Computed properties of AsAlNP (R3m)

This crystal was built from GaAlNP (R3m; itself made from GaP by substitution) by replacing Ga by As.

VASP relaxed the cell in PBE, with PBE PAW potentials (N, Al, P, As), a 520 eV cutoff, Gaussian smearing of 0.1 eV. A copy was also relaxed with the machine-learned potential PET-MAD-S 1.6.

Computing times, on virtual CPUs of a shared server
Method | k-points | One run
PBE (VASP) | 12×12×12 | 1.9 min on 1 CPU
PET-MAD-S 1.6 | n/a | 1.3 s on 1 CPU
One run is the wall time to compute the 4-atom cell from scratch, at fixed geometry with those k-points, plus any analysis of its bands, orbitals and charges, which differs between methods.

A machine-learned potential finds that this structure, once disturbed, distorts and gains at least 116 meV per atom. The formation energy's elemental references include orthorhombic P.

The crystal is trigonal (R3m). Its primitive cell in POSCAR format:
AsAlNP
1.0
-3.8398 0 0
1.9199 -3.3253 0
1.9199 1.1084 5.2954
N Al P As
1 1 1 1
Direct
0.7354 0.3677 0.1031
0.9748 0.4874 0.4623
0.7471 0.8735 0.6206
0.0427 0.0213 0.064

Al has 1 N at 1.90 and 3 P at 2.37 Å; As has 3 N at 2.23 and 1 P at 2.35 Å.

Band gap (eV): PBE gives 0.18
Formation energy (eV/atom): PBE gives 0.037, PET-MAD-S 1.6 gives 0.053
Volume per atom (Å³): PBE gives 16.90, PET-MAD-S 1.6 gives 16.66
Highest TO phonon at Γ (cm⁻¹): PBE gives 638, PET-MAD-S 1.6 gives 651

Local-orbital LDA in the program CP2K disagrees on the formation energy, giving −0.085 eV/atom.

At 0 K, PBE finds no imaginary vibration at the zone centre, though PET-MAD-S 1.6 finds it unstable, with imaginary vibration at the zone centre (down to 174i cm⁻¹). In PBE it is unstable against its elements.